Relaxed structures from a DFT study of interstitial N in GaAs (F-43m)

They can include metastable forms and reference structures, such as a clean host or a free molecule. Learned potentials proposed many of the starting structures, and made any amorphous part.

A periodic cell (As27Ga27N, charge +1), relaxed in HSE06:
55
Lattice="-8.502 0 8.502 0 8.502 8.502 -8.502 8.502 0" pbc="T T T"
Ga -2.825 2.82 0.022
Ga -5.481 5.431 0.202
Ga -0.027 2.821 2.822
Ga -8.493 5.724 2.78
Ga -2.844 5.654 2.826
Ga -5.638 2.773 2.87
Ga -5.675 8.508 2.853
As -4.25 4.245 4.248
As -7.078 7.088 4.247
As -9.926 9.898 4.236
Ga -0.216 5.423 5.449
Ga -2.869 2.777 5.638
Ga -8.54 2.949 5.615
Ga -11.365 5.727 5.662
Ga -5.665 5.67 5.663
Ga -8.505 8.495 5.657
Ga -2.855 8.506 5.67
Ga -5.681 11.303 5.677
Ga -5.76 0.189 5.768
As -7.088 4.279 7.083
As -9.922 7.099 7.086
As -4.247 7.089 7.078
As -7.087 9.895 7.084
As -12.75 9.976 7.148
As -9.984 12.661 7.084
Ga -8.365 0.313 8.378
Ga -5.616 2.959 8.537
Ga -8.506 5.681 8.499
Ga -2.773 5.727 8.485
Ga -11.33 8.508 8.496
Ga -5.66 8.496 8.501
Ga -8.499 11.296 8.497
As -9.792 15.687 9.795
As -9.919 4.259 9.914
As -12.75 7.11 9.933
As -7.091 7.098 9.915
As -9.939 9.93 9.932
As -4.236 9.897 9.923
As -12.699 12.869 9.946
As -15.501 10.021 9.954
As -7.093 12.66 9.991
Ga -8.503 8.507 11.319
Ga -11.341 11.375 11.335
Ga -11.324 16.965 11.323
Ga -5.665 5.73 11.358
As -9.946 7.109 12.731
As -12.745 9.937 12.743
As -7.152 9.966 12.747
As -15.557 12.707 12.704
As -9.95 12.861 12.702
As -12.843 15.669 12.841
As -9.95 10.009 15.505
As -12.714 12.71 15.557
N -15.552 16.576 15.594
As -15.9 14.845 15.863

A periodic cell (As27Ga27N, charge +1), relaxed in DD-RSH-CAM:
55
Lattice="-8.502 0 8.502 0 8.502 8.502 -8.502 8.502 0" pbc="T T T"
Ga -2.828 2.811 0.024
Ga -5.529 5.447 0.182
Ga -0.031 2.833 2.836
Ga -2.86 5.648 2.821
Ga -5.684 8.499 2.845
As -7.088 7.077 4.246
As -9.926 9.889 4.233
As -4.26 4.242 4.254
Ga -0.189 5.507 5.52
Ga -2.837 2.808 5.636
Ga -8.546 2.922 5.625
Ga -11.384 5.722 5.671
Ga -5.672 5.667 5.665
Ga -8.511 8.487 5.658
Ga -2.868 8.5 5.655
Ga -5.687 11.293 5.671
Ga -5.774 0.265 5.793
As -7.088 4.26 7.079
As -9.927 7.087 7.087
As -4.25 7.081 7.078
As -7.094 9.887 7.087
As -12.708 10 7.149
As -9.964 12.683 7.11
Ga -8.36 0.3 8.361
Ga -5.629 2.935 8.54
Ga -8.506 5.669 8.492
Ga -2.798 5.713 8.498
Ga -11.338 8.493 8.496
Ga -5.67 8.482 8.501
Ga -8.51 11.281 8.505
As -9.778 15.655 9.776
As -9.923 4.259 9.913
As -12.764 7.096 9.924
As -7.099 7.083 9.918
As -9.951 9.914 9.935
As -4.237 9.877 9.917
As -15.522 10.012 9.972
As -7.113 12.652 9.986
As -12.728 12.849 9.96
Ga -8.509 8.497 11.317
Ga -11.344 11.371 11.335
Ga -8.506 14.207 11.297
Ga -11.316 16.957 11.314
Ga -5.673 5.734 11.379
Ga -5.635 11.281 11.356
As -9.957 7.102 12.72
As -12.755 9.931 12.731
As -7.156 9.971 12.72
As -15.57 12.719 12.731
As -9.962 12.841 12.726
As -12.848 15.681 12.852
As -9.973 9.983 15.507
As -12.724 12.688 15.56
As -15.64 14.945 15.657
N -15.48 16.687 15.672

A periodic cell (As27Ga27N, net moment 1 μB), relaxed in DD-RSH-CAM:
55
Lattice="-8.502 0 8.502 0 8.502 8.502 -8.502 8.502 0" pbc="T T T"
Ga -8.423 5.737 2.807
Ga -8.5 11.32 2.84
Ga -2.738 5.432 2.969
As -6.942 7.218 4.098
As -9.909 9.89 4.249
As -4.261 4.13 4.324
Ga -8.518 2.872 5.648
Ga -5.668 5.72 5.579
Ga -0.038 5.672 5.637
Ga -8.492 8.444 5.644
Ga -11.338 5.738 5.696
Ga -11.319 11.266 5.702
Ga -5.699 11.352 5.661
As -7.134 4.367 7.016
As -4.259 7.09 7.06
As -7.104 9.906 7.053
As -12.833 9.959 7.06
As -9.929 12.75 7.071
As -10.034 7.199 7.181
Ga -5.724 2.943 8.425
Ga -5.822 14.011 8.357
Ga -8.561 5.726 8.482
Ga -2.843 5.675 8.482
Ga -5.683 8.502 8.475
Ga -8.525 11.305 8.471
Ga -2.853 11.317 8.489
Ga -11.486 8.713 8.634
As -15.634 10.007 9.825
As -9.884 4.196 9.888
As -7.107 7.101 9.906
As -4.261 9.902 9.903
As -7.137 12.678 9.902
As -12.766 12.773 9.901
As -9.918 15.591 9.898
N -12.627 8.165 10.023
As -9.914 10.001 9.952
As -12.992 6.432 10.149
Ga -13.993 8.84 11.161
Ga -5.683 5.682 11.315
Ga -8.538 8.507 11.309
Ga -2.834 8.499 11.321
Ga -5.681 11.301 11.325
Ga -11.285 11.459 11.365
As -9.96 7.085 12.722
As -7.129 9.918 12.742
As -15.602 12.771 12.737
As -12.77 15.6 12.739
As -12.69 10.048 12.793
As -9.869 12.885 12.769
Ga -11.358 8.509 14.15
Ga -5.693 8.508 14.142
As -12.744 12.73 15.54
As -9.928 9.933 15.553
As -15.623 15.596 15.554
Ga -8.526 8.511 16.98

A periodic cell (As27Ga27N, charge -1), relaxed in DD-RSH-CAM:
55
Lattice="-8.502 0 8.502 0 8.502 8.502 -8.502 8.502 0" pbc="T T T"
Ga -2.868 5.683 2.848
Ga -5.701 8.502 2.832
Ga -5.674 2.818 2.862
Ga -8.523 11.323 2.854
As -9.956 9.908 4.245
As -4.279 4.265 4.277
As -7.116 7.101 4.273
Ga -2.858 2.825 5.672
Ga -5.702 5.683 5.698
Ga -8.548 8.515 5.691
Ga -2.842 8.503 5.695
Ga -5.685 11.313 5.688
Ga -8.597 13.987 5.679
Ga -5.886 0.321 5.891
As -7.122 4.272 7.118
As -9.968 7.089 7.102
As -4.275 7.098 7.116
As -7.114 9.91 7.118
As -12.736 10.02 7.178
As -10.016 12.701 7.156
Ga -8.399 0.179 8.416
Ga -8.539 5.692 8.537
Ga -11.388 8.486 8.53
Ga -8.547 11.307 8.547
Ga -2.841 11.304 8.534
Ga -5.658 2.934 8.59
Ga -2.839 5.718 8.557
Ga -5.689 8.513 8.551
Ga -5.675 13.971 8.568
As -9.808 15.671 9.816
As -9.945 4.251 9.947
As -12.827 7.044 9.907
As -7.103 7.087 9.969
As -9.976 9.9 9.97
As -4.243 9.899 9.968
As -15.577 9.993 9.968
As -7.149 12.701 10.01
As -12.773 12.866 10.02
Ga -8.551 14.212 11.341
Ga -11.314 16.913 11.328
Ga -8.542 8.481 11.38
Ga -11.372 11.366 11.369
Ga -14.184 14.259 11.489
As -7.182 10.002 12.733
As -15.613 12.692 12.741
As -9.93 7.044 12.812
As -12.767 9.9 12.762
As -10.012 12.857 12.773
As -12.861 15.803 12.872
Ga -8.589 11.422 14.16
Ga -11.48 14.249 14.182
As -15.192 14.984 15.175
As -9.958 9.972 15.58
As -12.719 12.671 15.617
N -15.621 16.681 15.684

A periodic cell (As27Ga27N, net moment 1 μB), relaxed in DD-RSH-CAM:
55
Lattice="-8.502 0 8.502 0 8.502 8.502 -8.502 8.502 0" pbc="T T T"
Ga -2.841 2.808 0.046
Ga -5.546 5.47 0.171
Ga -0.045 2.817 2.85
Ga -8.52 5.726 2.804
Ga -5.675 2.806 2.878
Ga -2.869 5.672 2.858
Ga -5.699 8.515 2.861
As -4.277 4.253 4.279
As -7.106 7.098 4.273
As -9.958 9.902 4.265
Ga -0.178 5.491 5.548
Ga -8.579 2.94 5.648
Ga -2.868 2.815 5.68
Ga -11.419 5.728 5.701
Ga -5.691 5.681 5.692
Ga -8.535 8.505 5.689
Ga -2.868 8.513 5.693
Ga -5.699 11.32 5.696
Ga -5.837 0.273 5.844
As -7.11 4.274 7.108
As -9.952 7.1 7.119
As -4.274 7.1 7.11
As -7.11 9.905 7.11
As -9.987 12.693 7.117
As -12.751 10.013 7.174
Ga -8.389 0.273 8.392
Ga -8.532 5.678 8.529
Ga -2.8 5.732 8.519
Ga -11.366 8.518 8.524
Ga -5.691 8.506 8.536
Ga -8.522 11.317 8.527
Ga -5.649 2.948 8.58
As -9.822 15.697 9.827
As -9.948 4.261 9.949
As -12.779 7.101 9.946
As -7.119 7.096 9.95
As -9.962 9.934 9.956
As -4.26 9.899 9.96
As -15.554 10.008 9.979
As -7.11 12.687 10
As -12.736 12.878 9.984
Ga -5.703 5.73 11.42
Ga -8.529 8.519 11.355
Ga -11.366 11.38 11.361
Ga -11.359 16.952 11.363
As -15.616 12.697 12.735
As -9.985 12.87 12.739
As -9.956 7.106 12.764
As -12.769 9.932 12.766
As -7.175 10 12.753
As -12.897 15.7 12.9
As -9.977 9.995 15.55
As -12.724 12.684 15.611
As -15.621 14.913 15.625
N -15.579 16.7 15.652

A periodic cell (As27Ga27N, charge -3), relaxed in DD-RSH-CAM:
55
Lattice="-8.502 0 8.502 0 8.502 8.502 -8.502 8.502 0" pbc="T T T"
Ga -0.002 0.004 0.001
Ga -2.833 2.831 0.047
Ga -5.68 5.67 0.06
Ga -2.823 0.066 2.828
Ga -0.049 2.829 2.837
Ga -8.441 5.671 2.824
Ga -5.671 8.458 2.833
As -4.25 4.239 4.255
As -7.1 7.104 4.273
As -9.889 9.895 4.284
Ga -5.678 0.067 5.679
Ga -8.458 2.833 5.668
Ga -5.669 5.668 5.673
Ga -0.062 5.669 5.683
Ga -2.833 8.461 5.67
Ga -11.327 11.325 5.682
Ga -8.506 8.479 5.805
As -10.038 6.959 6.968
As -6.991 9.994 6.996
As -7.105 4.274 7.105
As -4.269 7.104 7.104
As -12.724 9.895 7.118
As -9.889 12.72 7.119
Ga -2.822 5.67 8.445
Ga -5.671 2.829 8.454
Ga -8.499 5.805 8.507
Ga -11.202 8.48 8.501
Ga -5.802 8.478 8.513
Ga -8.501 11.182 8.505
As -12.748 12.76 9.75
As -9.9 4.274 9.903
As -12.735 7.104 9.904
As -15.581 9.927 9.929
As -4.277 9.897 9.892
As -7.112 12.721 9.892
As -9.921 15.583 9.925
As -10.009 9.995 10.016
As -6.956 6.952 10.052
Ga -8.494 8.478 11.205
Ga -11.335 5.668 11.335
Ga -5.676 11.326 11.329
Ga -11.614 11.624 11.61
Ga -13.887 13.905 11.62
As -9.904 7.103 12.736
As -7.114 9.899 12.728
As -9.755 12.764 12.745
As -12.755 9.768 12.753
As -15.756 12.76 12.763
N -12.753 12.753 12.756
As -12.753 15.778 12.755
Ga -13.896 11.624 13.896
Ga -11.621 13.909 13.89
As -9.927 9.928 15.58
As -15.585 15.584 15.586
As -12.76 12.762 15.756

A periodic cell (As27Ga27N, charge -2, net moment 1 μB), relaxed in DD-RSH-CAM:
55
Lattice="-8.502 0 8.502 0 8.502 8.502 -8.502 8.502 0" pbc="T T T"
Ga 0 0.004 0.003
Ga -2.826 2.836 0.027
Ga -5.688 5.671 0.036
Ga -2.818 0.088 2.823
Ga -0.027 2.835 2.828
Ga -8.471 5.671 2.817
Ga -2.832 5.659 2.833
Ga -5.688 8.427 2.817
As -4.25 4.242 4.255
As -7.109 7.082 4.273
As -9.884 9.919 4.277
Ga -5.683 0.088 5.685
Ga -8.48 2.836 5.677
Ga -5.671 5.659 5.673
Ga -0.033 5.67 5.691
Ga -2.814 8.428 5.689
Ga -11.33 11.332 5.677
Ga -8.508 8.488 5.773
As -10.023 6.989 6.982
As -7.013 9.988 7.018
As -7.107 4.274 7.107
As -4.27 7.083 7.112
As -12.729 9.918 7.122
As -9.899 12.734 7.106
Ga -5.677 2.834 8.475
Ga -2.812 5.67 8.469
Ga -8.501 5.801 8.505
Ga -11.232 8.488 8.498
Ga -5.769 8.487 8.514
Ga -8.5 11.236 8.506
As -12.741 12.757 9.803
As -9.898 4.275 9.9
As -12.733 7.084 9.897
As -15.578 9.92 9.93
As -4.272 9.92 9.889
As -7.102 12.737 9.905
As -9.925 15.597 9.928
As -6.974 6.983 10.033
As -9.989 9.988 9.994
Ga -8.493 8.487 11.237
Ga -5.672 11.334 11.333
Ga -11.577 11.5 11.57
Ga -13.902 13.963 11.601
As -9.894 7.082 12.736
As -7.118 9.922 12.734
As -9.813 12.757 12.741
As -12.753 9.72 12.755
As -15.698 12.756 12.768
N -12.758 12.755 12.751
As -12.753 15.8 12.755
Ga -13.935 11.5 13.936
Ga -11.61 13.96 13.903
As -9.926 9.919 15.582
As -15.58 15.597 15.583
As -12.766 12.757 15.702

A periodic cell (As27Ga27N, charge +1), relaxed in DD-RSH-CAM:
55
Lattice="-8.502 0 8.502 0 8.502 8.502 -8.502 8.502 0" pbc="T T T"
Ga -2.828 2.82 0.023
Ga -5.497 5.44 0.189
Ga -0.029 2.823 2.825
Ga -8.487 5.722 2.774
Ga -2.848 5.651 2.825
Ga -5.635 2.765 2.875
Ga -5.673 8.505 2.853
As -7.078 7.087 4.247
As -9.926 9.892 4.234
As -4.253 4.243 4.251
Ga -0.206 5.437 5.459
Ga -2.87 2.773 5.636
Ga -8.542 2.953 5.612
Ga -11.367 5.726 5.664
Ga -5.666 5.67 5.664
Ga -8.504 8.494 5.658
Ga -2.856 8.504 5.666
Ga -5.681 11.303 5.676
Ga -5.758 0.184 5.769
As -7.088 4.275 7.083
As -9.922 7.099 7.087
As -4.246 7.088 7.077
As -7.086 9.894 7.083
As -9.983 12.658 7.083
As -12.75 9.974 7.152
Ga -8.366 0.32 8.379
Ga -5.613 2.964 8.54
Ga -8.505 5.68 8.498
Ga -2.766 5.727 8.48
Ga -11.33 8.505 8.499
Ga -5.66 8.495 8.5
Ga -8.498 11.296 8.497
As -9.781 15.69 9.785
As -9.919 4.259 9.912
As -12.754 7.107 9.929
As -7.092 7.098 9.915
As -9.939 9.929 9.931
As -4.233 9.889 9.925
As -12.694 12.875 9.948
As -15.497 10.024 9.959
As -7.089 12.651 9.994
Ga -8.506 8.505 11.319
Ga -11.34 11.373 11.333
Ga -11.32 16.954 11.322
Ga -5.666 5.731 11.36
As -9.949 7.107 12.729
As -12.744 9.937 12.741
As -15.555 12.709 12.706
As -9.953 12.866 12.698
As -7.156 9.96 12.751
As -12.845 15.67 12.844
As -9.954 10.01 15.5
As -12.716 12.71 15.556
N -15.551 16.591 15.598
As -15.914 14.862 15.876

A periodic cell (As27Ga27N, charge -1), relaxed in HSE06:
55
Lattice="-8.502 0 8.502 0 8.502 8.502 -8.502 8.502 0" pbc="T T T"
Ga -2.766 5.474 2.828
Ga -8.365 5.747 2.811
Ga -11.288 8.515 2.808
As -6.974 7.27 4.151
As -4.216 4.169 4.279
As -9.884 9.911 4.259
Ga -5.646 5.736 5.541
Ga -8.47 2.856 5.632
Ga -11.294 5.712 5.667
Ga -8.508 8.428 5.685
Ga -14.145 8.5 5.661
Ga -11.309 11.315 5.666
As -7.077 4.351 6.997
As -4.222 7.095 7.039
As -12.761 9.973 7.037
As -7.086 9.918 7.055
As -9.885 12.76 7.055
As -10.013 7.163 7.183
Ga -5.674 2.921 8.411
Ga -5.661 13.994 8.41
Ga -8.502 5.708 8.462
Ga -2.802 5.683 8.467
Ga -16.955 8.49 8.466
Ga -5.643 8.515 8.457
Ga -8.486 11.328 8.483
Ga -11.418 8.688 8.596
As -15.594 10.007 9.825
As -9.838 4.195 9.861
As -7.064 7.104 9.891
N -12.647 8.181 9.875
As -4.218 9.912 9.889
As -9.87 9.993 9.928
As -7.094 12.69 9.887
As -12.726 12.773 9.889
As -9.873 15.593 9.889
As -13.153 6.483 10.307
Ga -13.938 8.817 11.112
Ga -5.64 5.684 11.306
Ga -8.505 8.503 11.307
Ga -16.978 11.317 11.326
Ga -5.647 11.314 11.318
Ga -11.247 11.437 11.345
As -9.93 7.044 12.684
As -7.071 9.898 12.736
As -15.56 12.756 12.721
As -9.824 12.863 12.743
As -12.722 15.605 12.727
As -12.659 10.02 12.764
Ga -8.481 5.681 14.13
Ga -11.305 8.493 14.115
Ga -14.16 11.327 14.143
As -9.868 9.898 15.534
As -12.691 12.699 15.504
As -15.535 15.547 15.579
Ga -11.291 11.304 16.959

A periodic cell (As27Ga27N, charge -1), relaxed in DD-RSH-CAM:
55
Lattice="-8.502 0 8.502 0 8.502 8.502 -8.502 8.502 0" pbc="T T T"
Ga -2.764 5.472 2.827
Ga -8.358 5.75 2.807
Ga -11.288 8.515 2.808
As -6.969 7.277 4.147
As -4.215 4.166 4.278
As -9.885 9.909 4.261
Ga -5.642 5.738 5.535
Ga -8.47 2.856 5.632
Ga -11.293 5.713 5.666
Ga -8.51 8.424 5.688
Ga -14.145 8.499 5.661
Ga -11.308 11.312 5.67
As -7.077 4.357 6.991
As -4.221 7.095 7.04
As -12.763 9.97 7.04
As -7.088 9.917 7.056
As -9.886 12.76 7.056
As -10.019 7.165 7.189
Ga -5.676 2.924 8.407
Ga -5.66 13.993 8.406
Ga -8.501 5.709 8.462
Ga -2.803 5.682 8.468
Ga -16.954 8.489 8.465
Ga -5.642 8.515 8.458
Ga -8.489 11.327 8.483
Ga -11.426 8.682 8.604
As -15.595 10.01 9.823
As -9.836 4.193 9.858
As -7.063 7.105 9.892
N -12.652 8.18 9.883
As -4.217 9.913 9.888
As -9.873 9.991 9.93
As -7.091 12.688 9.886
As -12.726 12.77 9.888
As -9.873 15.593 9.888
As -13.156 6.486 10.308
Ga -13.941 8.816 11.116
Ga -5.639 5.683 11.305
Ga -8.506 8.502 11.307
Ga -16.978 11.316 11.329
Ga -5.647 11.312 11.317
Ga -11.244 11.44 11.347
As -9.932 7.044 12.683
As -7.072 9.897 12.736
As -15.56 12.758 12.721
As -9.818 12.87 12.743
As -12.723 15.605 12.727
As -12.657 10.024 12.765
Ga -8.483 5.682 14.13
Ga -11.306 8.492 14.114
Ga -14.164 11.326 14.143
As -9.867 9.896 15.533
As -12.688 12.697 15.5
As -15.535 15.546 15.578
Ga -11.29 11.303 16.958
